Relaxed structures: Zn3Hg5Se4Te4

The Hg and Zn atoms of Zn3Hg5Se4Te4 were arranged in different patterns on the sites that they share. All patterns used one cell of 16 atoms with 8 of these sites, and the atoms and the lattice relaxed.

Zn3Hg5Se4Te4 (Cm), Cm order with 58% unlike pairs, relaxed in r2SCAN (VASP):
{"group": "Cm", "cell": {"a": 15.194, "b": 8.708, "c": 7.212, "beta": 90.13}, "sites": [["Hg", "2a", 0.4219, 0.5, 0.0056], ["Hg", "4b", 0.16, 0.2559, 0.0243], ["Hg", "4b", 0.3372, 0.2471, 0.4966], ["Se", "2a", 0.4265, 0.5, 0.3787], ["Se", "2a", 0.427, 0, 0.3549], ["Se", "4b", 0.1594, 0.2513, 0.3916], ["Te", "2a", 0.0735, 0.5, 0.8502], ["Te", "2a", 0.0871, 0, 0.8455], ["Te", "4b", 0.3334, 0.2381, 0.8864], ["Zn", "2a", 0.0813, 0.5, 0.4763], ["Zn", "2a", 0.083, 0, 0.477], ["Zn", "2a", 0.4198, 0, 0.0139]]}

Zn3Hg5Se4Te4 (Cm), Cm order with 58% unlike pairs, relaxed in PBEsol (VASP):
{"group": "Cm", "cell": {"a": 15.052, "b": 8.656, "c": 7.154, "beta": 90.08}, "sites": [["Hg", "2a", 0.422, 0.5, 0.0065], ["Hg", "4b", 0.1614, 0.256, 0.0229], ["Hg", "4b", 0.3357, 0.247, 0.494], ["Se", "2a", 0.4252, 0.5, 0.379], ["Se", "2a", 0.4261, 0, 0.3576], ["Se", "4b", 0.1592, 0.2512, 0.3912], ["Te", "2a", 0.0739, 0.5, 0.8517], ["Te", "2a", 0.0879, 0, 0.8463], ["Te", "4b", 0.3344, 0.2382, 0.8852], ["Zn", "2a", 0.0813, 0.5, 0.4785], ["Zn", "2a", 0.0825, 0, 0.4779], ["Zn", "2a", 0.4196, 0, 0.016]]}

Zn3Hg5Se4Te4 (Cm), P1 order with 58% unlike pairs, relaxed in r2SCAN (VASP):
{"group": "Cm", "cell": {"a": 15.197, "b": 8.704, "c": 7.212, "beta": 90.14}, "sites": [["Hg", "2a", 0.1715, 0, 0.0053], ["Hg", "4b", 0.0875, 0.2533, 0.4967], ["Hg", "4b", 0.4098, 0.2557, 0.0245], ["Se", "2a", 0.1762, 0, 0.3785], ["Se", "2a", 0.1775, 0.5, 0.3549], ["Se", "4b", 0.4095, 0.251, 0.3917], ["Te", "2a", 0.3236, 0.5, 0.8501], ["Te", "2a", 0.3368, 0, 0.8455], ["Te", "4b", 0.0832, 0.2622, 0.8865], ["Zn", "2a", 0.1699, 0.5, 0.0139], ["Zn", "2a", 0.3319, 0.5, 0.4761], ["Zn", "2a", 0.3326, 0, 0.477]]}

Zn3Hg5Se4Te4 (Cm), P1 order with 58% unlike pairs, relaxed in PBEsol (VASP):
{"group": "Cm", "cell": {"a": 15.054, "b": 8.655, "c": 7.154, "beta": 90.08}, "sites": [["Hg", "2a", 0.1719, 0, 0.0065], ["Hg", "4b", 0.0856, 0.2531, 0.494], ["Hg", "4b", 0.4115, 0.2558, 0.023], ["Se", "2a", 0.1751, 0, 0.379], ["Se", "2a", 0.1761, 0.5, 0.3575], ["Se", "4b", 0.4092, 0.2511, 0.3913], ["Te", "2a", 0.3242, 0.5, 0.8517], ["Te", "2a", 0.3378, 0, 0.8463], ["Te", "4b", 0.0844, 0.262, 0.8851], ["Zn", "2a", 0.17, 0.5, 0.0158], ["Zn", "2a", 0.3312, 0.5, 0.4785], ["Zn", "2a", 0.3323, 0, 0.4779]]}

Zn3Hg5Se4Te4 (Cm), P1 order with 50% unlike pairs, relaxed in r2SCAN (VASP):
{"group": "Cm", "cell": {"a": 15.287, "b": 8.686, "c": 7.181, "beta": 90.2}, "sites": [["Hg", "2a", 0.1489, 0.5, 0.5003], ["Hg", "2a", 0.1734, 0, 0.502], ["Hg", "2a", 0.3563, 0.5, 0.9662], ["Hg", "4b", 0.0778, 0.2599, 0.9961], ["Se", "2a", 0.3379, 0.5, 0.6035], ["Se", "2a", 0.3431, 0, 0.6369], ["Se", "4b", 0.0714, 0.243, 0.6217], ["Te", "2a", 0.1737, 0, 0.1111], ["Te", "2a", 0.181, 0.5, 0.1195], ["Te", "4b", 0.4113, 0.2334, 0.1487], ["Zn", "2a", 0.3338, 0, 0.9795], ["Zn", "4b", 0.4154, 0.2521, 0.5241]]}

Zn3Hg5Se4Te4 (Cm), P1 order with 50% unlike pairs, relaxed in PBEsol (VASP):
{"group": "Cm", "cell": {"a": 15.105, "b": 8.65, "c": 7.132, "beta": 90.08}, "sites": [["Hg", "2a", 0.1633, 0.5, 0.5095], ["Hg", "2a", 0.1702, 0, 0.5061], ["Hg", "2a", 0.3454, 0.5, 0.9743], ["Hg", "4b", 0.0767, 0.2519, 0.9922], ["Se", "2a", 0.3414, 0.5, 0.606], ["Se", "2a", 0.3422, 0, 0.6345], ["Se", "4b", 0.0736, 0.2473, 0.6192], ["Te", "2a", 0.1735, 0.5, 0.1198], ["Te", "2a", 0.1748, 0, 0.1138], ["Te", "4b", 0.4099, 0.2352, 0.1471], ["Zn", "2a", 0.3355, 0, 0.9778], ["Zn", "4b", 0.4165, 0.2479, 0.5207]]}

Zn3Hg5Se4Te4 (P3m1), Cm order with 50% unlike pairs, relaxed in PBEsol (VASP):
{"group": "P3m1", "cell": {"a": 8.707, "c": 7.118}, "sites": [["Hg", "1a", 0, 0, 0.0056], ["Hg", "1c", "2/3", "1/3", 0.4954], ["Hg", "3d", 0.169, 0.3379, 0.4896], ["Se", "1a", 0, 0, 0.3801], ["Se", "3d", 0.5011, 0.0022, 0.3567], ["Te", "1c", "2/3", "1/3", 0.8894], ["Te", "3d", 0.175, 0.35, 0.8832], ["Zn", "3d", 0.501, 0.0019, 0.0137]]}

Zn3Hg5Se4Te4 (P3m1), Cm order with 50% unlike pairs, relaxed in SOGGA11 (VASP):
{"group": "P3m1", "cell": {"a": 9.029, "c": 7.341}, "sites": [["Hg", "1a", 0, 0, 0.5133], ["Hg", "1b", "1/3", "2/3", 0.9954], ["Hg", "3d", 0.5012, 0.0024, 0.512], ["Se", "1b", "1/3", "2/3", 0.6206], ["Se", "3d", 0.3327, 0.1663, 0.6426], ["Te", "1a", 0, 0, 0.1095], ["Te", "3d", 0.5082, 0.0164, 0.1142], ["Zn", "3d", 0.3318, 0.1659, 0.9849]]}
